Relaxed structures: Y4ScP5

One point defect at a time was put into Y4ScP5: P interstitial; O interstitial. The perfect cell has 30 atoms. Its lattice was held, and the atoms relaxed.

A neutral P interstitial in Y4ScP5 (I4/m), 30-atom cell, relaxed in r2SCAN (VASP):
31
Lattice="-8.8739 0 0 0 -8.8739 0 -4.437 -4.437 8.4381" pbc="T T T"
Y -5.281 -7.059 0.027
Y -1.731 -5.29 0.018
P -4.385 -4.427 0.014
Y -7.036 -3.577 0.004
Y -3.477 -1.785 0.031
P -2.625 -7.972 0.057
P -7.964 -6.233 0.061
P -0.861 -2.625 0.104
Sc -9.045 -8.566 0.563
Sc -4.344 -4.452 2.719
P -5.253 -7.05 2.822
P -1.752 -5.318 2.794
P -6.952 -3.561 2.838
P -3.525 -1.845 2.829
Y -6.164 -9.749 2.866
Y -2.655 -8 2.883
Y -7.904 -6.166 2.884
Y -9.681 -2.659 2.857
P -8.816 -8.852 3.055
P -4.331 -4.408 5.398
Y -10.449 -5.372 5.514
P -11.344 -8.095 5.622
Y -5.205 -7.173 5.621
P -9.665 -11.512 5.667
Y -3.478 -10.645 5.652
P -6.195 -9.771 5.655
Sc -8.789 -8.903 5.707
P -7.866 -6.288 5.674
Y -7.027 -3.562 5.665
P -12.596 -5.473 7.227
P -10.673 -5.268 8.432

A neutral P interstitial in Y4ScP5 (I4/m), 30-atom cell, relaxed in PBEsol (VASP):
31
Lattice="-8.7511 0 0 0 -8.7511 0 -4.3756 -4.3756 8.3206" pbc="T T T"
P -2.59 -7.844 0.05
Y -5.206 -6.958 0.009
Y -1.698 -5.221 0.008
P -4.291 -4.357 0.023
Y -6.888 -3.546 0.002
P -0.804 -2.516 0.036
Y -3.444 -1.737 0.026
P -6.14 -0.806 0.024
P -7.839 -6.108 0.056
Sc -8.889 -8.388 0.521
Sc -4.289 -4.391 2.691
Y -6.074 -9.614 2.819
Y -2.612 -7.884 2.83
P -5.186 -6.94 2.757
Y -7.811 -6.073 2.841
P -1.734 -5.22 2.753
P -6.849 -3.51 2.799
Y -9.53 -2.608 2.821
P -3.463 -1.831 2.796
P -8.695 -8.72 3.002
P -4.301 -4.394 5.43
P -11.192 -7.977 5.537
Y -5.163 -7.114 5.474
Y -10.332 -5.287 5.466
P -9.541 -11.343 5.577
Y -3.44 -10.51 5.576
P -6.12 -9.657 5.575
Sc -8.668 -8.774 5.63
P -7.773 -6.211 5.593
Y -6.949 -3.53 5.584
P -12.455 -5.558 7.224

A neutral O interstitial in Y4ScP5 (I4/m), 30-atom cell, relaxed in r2SCAN (VASP):
31
Lattice="-8.8739 0 0 0 -8.8739 0 -4.437 -4.437 8.4381" pbc="T T T"
P -2.631 -7.995 0.001
P -8.068 -6.255 0.005
Y -1.884 -5.262 0.02
Y -3.602 -1.838 0.022
P -6.295 -0.893 0.008
O -3.638 -3.997 0.884
Y -6.189 -9.715 2.82
P -8.849 -8.834 2.762
Y -2.645 -7.953 2.809
P -5.265 -6.96 2.786
Y -7.973 -6.169 2.806
P -6.982 -3.534 2.791
Y -9.728 -2.616 2.823
P -1.764 -5.282 2.871
Sc -4.353 -4.36 2.894
P -3.54 -1.739 2.87
Sc -8.83 -8.819 5.469
P -9.733 -11.438 5.615
Y -3.561 -10.606 5.641
P -6.265 -9.7 5.616
P -11.467 -7.973 5.618
Y -5.305 -7.054 5.616
P -7.986 -6.235 5.621
Y -10.637 -5.289 5.631
P -4.424 -4.396 5.649
Y -7.089 -3.533 5.629
P -9.11 -8.974 8.084
Sc -4.462 -13.271 8.428
Y -9.814 -11.614 8.424
Y -11.66 -7.976 8.418
P -5.33 -6.977 8.421

A neutral O interstitial in Y4ScP5 (I4/m), 30-atom cell, relaxed in PBEsol (VASP):
31
Lattice="-8.7511 0 0 0 -8.7511 0 -4.3756 -4.3756 8.3206" pbc="T T T"
P -7.947 -6.169 0.006
Y -1.848 -5.19 0.013
Y -3.561 -1.802 0.015
P -6.214 -0.882 0.006
O -3.552 -3.926 0.887
P -8.729 -8.712 2.715
Y -6.103 -9.577 2.781
Y -2.61 -7.846 2.769
P -5.198 -6.869 2.753
Y -7.867 -6.085 2.768
P -1.744 -5.214 2.83
P -6.892 -3.483 2.754
Y -9.591 -2.581 2.782
P -3.492 -1.716 2.829
Sc -4.31 -4.309 2.852
Sc -8.715 -8.701 5.386
P -9.599 -11.275 5.539
P -6.181 -9.571 5.538
P -11.301 -7.861 5.542
Y -5.23 -6.962 5.542
P -7.878 -6.152 5.542
Y -6.994 -3.49 5.548
Y -3.515 -10.459 5.563
Y -10.491 -5.208 5.552
P -4.365 -4.337 5.574
P -8.977 -8.843 7.976
Sc -4.398 -13.089 8.309
P -6.967 -12.258 8.318
Y -9.675 -11.454 8.309
Y -11.501 -7.87 8.303
P -5.255 -6.873 8.305
